Relaxed structures: La4AsTe3

The amount of Cl in La4AsTe3 was varied, by putting it in place of one Te atom (site 1 of 2) in cells of 32 and 16 atoms. In each cell the atoms and the lattice relaxed.

La4AsTe3 (I4/mmm), relaxed in PBEsol:
{"group": "I4/mmm", "cell": {"a": 6.326, "c": 12.645}, "sites": [["As", "2a", 0, 0, 0], ["La", "4c", 0, 0.5, 0], ["La", "4e", 0, 0, 0.2368], ["Te", "2b", 0, 0, 0.5], ["Te", "4d", 0, 0.5, 0.25]]}

La4AsTe3 (I4/mmm), relaxed in r2SCAN+rVV10+SOC:
{"group": "I4/mmm", "cell": {"a": 6.394, "c": 12.787}, "sites": [["As", "2a", 0, 0, 0], ["La", "4c", 0, 0.5, 0], ["La", "4e", 0, 0, 0.2354], ["Te", "2b", 0, 0, 0.5], ["Te", "4d", 0, 0.5, 0.25]]}

La4AsTe3 (I4/mmm), relaxed in HSE06:
{"group": "I4/mmm", "cell": {"a": 6.391, "c": 12.793}, "sites": [["As", "2a", 0, 0, 0], ["La", "4c", 0, 0.5, 0], ["La", "4e", 0, 0, 0.2337], ["Te", "2b", 0, 0, 0.5], ["Te", "4d", 0, 0.5, 0.25]]}

Cl substituting for Te (site 1 of 2) in La4AsTe3 (I4/mmm), 8.33% Cl, relaxed in r2SCAN:
{"group": "I4/mmm", "cell": {"a": 9.04, "c": 25.679}, "sites": [["As", "4c", 0, 0.5, 0], ["As", "4e", 0, 0, 0.2503], ["Cl", "2a", 0, 0, 0], ["La", "4e", 0, 0, 0.1351], ["La", "4e", 0, 0, 0.3677], ["La", "8f", 0.25, 0.25, 0.25], ["La", "8g", 0, 0.5, 0.1168], ["La", "8h", 0.2481, 0.2481, 0], ["Te", "2b", 0, 0, 0.5], ["Te", "4d", 0, 0.5, 0.25], ["Te", "16m", 0.2493, 0.2493, 0.1248]]}

Cl substituting for Te (site 1 of 2) in La4AsTe3 (I4/mmm), 8.33% Cl, relaxed in PBEsol:
{"group": "I4/mmm", "cell": {"a": 8.9, "c": 25.251}, "sites": [["As", "4c", 0, 0.5, 0], ["As", "4e", 0, 0, 0.2494], ["Cl", "2a", 0, 0, 0], ["La", "4e", 0, 0, 0.1324], ["La", "4e", 0, 0, 0.3682], ["La", "8f", 0.25, 0.25, 0.25], ["La", "8g", 0, 0.5, 0.1179], ["La", "8h", 0.2463, 0.2463, 0], ["Te", "2b", 0, 0, 0.5], ["Te", "4d", 0, 0.5, 0.25], ["Te", "16m", 0.2497, 0.2497, 0.1249]]}

Cl substituting for Te (site 1 of 2) in La4AsTe3 (I4/mmm), 8.33% Cl, relaxed in r2SCAN+rVV10+SOC:
{"group": "I4/mmm", "cell": {"a": 8.997, "c": 25.532}, "sites": [["As", "4c", 0, 0.5, 0], ["As", "4e", 0, 0, 0.2499], ["Cl", "2a", 0, 0, 0], ["La", "4e", 0, 0, 0.1339], ["La", "4e", 0, 0, 0.3679], ["La", "8f", 0.25, 0.25, 0.25], ["La", "8g", 0, 0.5, 0.1173], ["La", "8h", 0.2473, 0.2473, 0], ["Te", "2b", 0, 0, 0.5], ["Te", "4d", 0, 0.5, 0.25], ["Te", "16m", 0.2495, 0.2495, 0.1248]]}

Cl substituting for Te (site 1 of 2) in La4AsTe3 (I4/mmm), 8.33% Cl, relaxed in HSE06:
{"group": "I4/mmm", "cell": {"a": 8.994, "c": 25.59}, "sites": [["As", "4c", 0, 0.5, 0], ["As", "4e", 0, 0, 0.251], ["Cl", "2a", 0, 0, 0], ["La", "4e", 0, 0, 0.1369], ["La", "4e", 0, 0, 0.3679], ["La", "8f", 0.25, 0.25, 0.25], ["La", "8g", 0, 0.5, 0.1163], ["La", "8h", 0.2496, 0.2496, 0], ["Te", "2b", 0, 0, 0.5], ["Te", "4d", 0, 0.5, 0.25], ["Te", "16m", 0.2491, 0.2491, 0.1248]]}

Cl substituting for Te (site 1 of 2) in La4AsTe3 (I4/mmm), 16.7% Cl, relaxed in r2SCAN:
{"group": "Cmmm", "cell": {"a": 9.001, "b": 12.835, "c": 8.966}, "sites": [["As", "2a", 0, 0, 0], ["As", "2c", 0, 0.5, 0.5], ["Cl", "2b", 0, 0.5, 0], ["La", "4i", 0, 0.2294, 0], ["La", "4j", 0, 0.2655, 0.5], ["La", "8o", 0.2473, 0.5, 0.248], ["Te", "2d", 0, 0, 0.5], ["Te", "8m", 0.25, 0.25, 0.2487]]}

Cl substituting for Te (site 1 of 2) in La4AsTe3 (I4/mmm), 16.7% Cl, relaxed in PBEsol:
{"group": "Cmmm", "cell": {"a": 8.869, "b": 12.609, "c": 8.818}, "sites": [["As", "2a", 0, 0, 0], ["As", "2c", 0, 0.5, 0.5], ["Cl", "2b", 0, 0.5, 0], ["La", "4i", 0, 0.2339, 0], ["La", "4j", 0, 0.263, 0.5], ["La", "8o", 0.2457, 0.5, 0.2464], ["Te", "2d", 0, 0, 0.5], ["Te", "8m", 0.25, 0.25, 0.2492]]}

Cl substituting for Te (site 1 of 2) in La4AsTe3 (I4/mmm), 16.7% Cl, relaxed in r2SCAN+rVV10+SOC:
{"group": "Cmmm", "cell": {"a": 8.96, "b": 12.754, "c": 8.921}, "sites": [["As", "2a", 0, 0, 0], ["As", "2c", 0, 0.5, 0.5], ["Cl", "2b", 0, 0.5, 0], ["La", "4i", 0, 0.2314, 0], ["La", "4j", 0, 0.2645, 0.5], ["La", "8o", 0.2465, 0.5, 0.2472], ["Te", "2d", 0, 0, 0.5], ["Te", "8m", 0.25, 0.25, 0.2489]]}

Cl substituting for Te (site 1 of 2) in La4AsTe3 (I4/mmm), 16.7% Cl, relaxed in HSE06:
{"group": "Cmmm", "cell": {"a": 8.951, "b": 12.812, "c": 8.929}, "sites": [["As", "2a", 0, 0, 0], ["As", "2c", 0, 0.5, 0.5], ["Cl", "2b", 0, 0.5, 0], ["La", "4i", 0, 0.2261, 0], ["La", "4j", 0, 0.2678, 0.5], ["La", "8o", 0.2485, 0.5, 0.2489], ["Te", "2d", 0, 0, 0.5], ["Te", "8m", 0.25, 0.25, 0.2485]]}
